Tetragonal Mg2LaTaO6 from first principles

Mg2LaTaO6 was built from Mg2ScTaO6 (P4/mmm; itself made from SrZrO3 by substitution) by replacing Sc by La.

Our DFT code relaxed the cell in r2SCAN, with our DFT code's soft PAW datasets, plane waves to 500 eV, Gaussian smearing of 0.1 eV. A copy was also relaxed with PBEsol (our DFT code) and the machine-learned potential SevenNet-l3i5.

Computing times, on virtual CPUs of a shared Intel Xeon (Granite Rapids) server
Method | k-points | One run
r2SCAN (our DFT code) | 8×8×4 | 85 s on 1 CPU
r2SCAN (VASP) | 8×8×4 | not given
PBEsol (our DFT code) | 8×8×4 | 61 s on 1 CPU
r2SCAN (our DFT code, second run) | 8×8×4 | 44 s on 1 CPU
SevenNet-l3i5 | n/a | under 1 s on 1 CPU
One run is the wall time to compute the 10-atom cell from scratch, at fixed geometry with those k-points, plus any analysis of its bands, orbitals and charges, which differs between methods.

A machine-learned potential finds that this structure, once disturbed, distorts and gains at least 811 meV per atom. The density of states is a broadened average over interpolated bands, and can be 20% or more from the value at the Fermi level itself.

{"space_group": "P4/mmm (No. 123)", "abc_angstrom": [4.259, 4.259, 8.516], "angles": [90, 90, 90], "sites": [["O", "2f", 0, 0.5, 0], ["O", "2g", 0, 0, 0.277], ["O", "2e", 0, 0.5, 0.5], ["Mg", "2h", 0.5, 0.5, 0.2226], ["La", "1a", 0, 0, 0], ["Ta", "1b", 0, 0, 0.5]]}

At 0 K, PBEsol finds it unstable, with imaginary vibration at the zone centre (down to 336i cm⁻¹).

Formation energy (eV/atom): r2SCAN gives −2.094, PBEsol gives −1.992, SevenNet-l3i5 gives −1.988
Volume per atom (Å³): r2SCAN gives 15.44, PBEsol gives 15.19, SevenNet-l3i5 gives 15.25
Density of states at E_F (states/eV per atom): r2SCAN gives 0.16, PBEsol gives 0.23
Highest phonon at Γ (cm⁻¹): PBEsol gives 832, SevenNet-l3i5 gives 778

It has no band gap in r2SCAN.